Crystal record: Zr5Nb2N7 (C2/m)

This crystal was modelled from Ti5Nb2N7 (C2/m; itself made from TiN by substitution) by rearranging the Ti and Nb atoms into a pattern of space group C2/m, then replacing Ti by Zr.

Method
PBE: plane-wave DFT, gave the structure
PET-OMAD-S: machine-learned potential, relaxed for itself
r2SCAN: meta-GGA DFT, relaxed for itself

Computing times, on virtual CPUs of a shared Intel Xeon (Granite Rapids) server
Method | k-points | One run
PBE | 11×11×4 | 2 min on 2 CPUs
r2SCAN | 11×11×4 | 93 s on 4 CPUs
PET-OMAD-S | n/a | under 1 s on 1 CPU
One run is the wall time to compute the 14-atom cell from scratch, at fixed geometry with those k-points, plus any analysis of its bands, orbitals and charges, which differs between methods.

The density of states is a broadened average over interpolated bands, and can be 20% or more from the value at the Fermi level itself.

Structure
The crystal is monoclinic (C2/m). Its primitive cell in fractional coordinates:
a, b, c = 5.559, 5.559, 9.684 Å; α, β, γ = 95.12°, 95.12°, 33.56°
N 0.5771 0.5771 0.787
N 0.1496 0.1496 0.0813
N 0.7205 0.7205 0.3604
N 0.2915 0.2915 0.6396
N 0.864 0.864 0.9338
N 0.4338 0.4338 0.2158
N 0.0073 0.0073 0.505
Zr 0.6503 0.6503 0.5688
Zr 0.2205 0.2205 0.8604
Zr 0.7908 0.7908 0.1521
Zr 0.5075 0.5075 0.0047
Zr 0.9336 0.9336 0.7162
Nb 0.3753 0.3753 0.4286
Nb 0.0658 0.0658 0.2923

Properties
Formation energy (eV/atom): PBE gives −1.517, PET-OMAD-S gives −1.745, r2SCAN gives −1.717
Volume per atom (Å³): PBE gives 11.76, PET-OMAD-S gives 11.42, r2SCAN gives 11.71
Bulk modulus (GPa): PET-OMAD-S gives 252
Density of states within 0.4 eV of E_F (states/eV per atom): PBE gives 0.33, r2SCAN gives 0.29

It has no band gap in PBE, and the states at the Fermi level are mainly Zr d and Nb d.

Stability
At 0 K, PET-OMAD-S finds it unstable, with imaginary vibration in a supercell of 56 atoms (down to 124i cm⁻¹).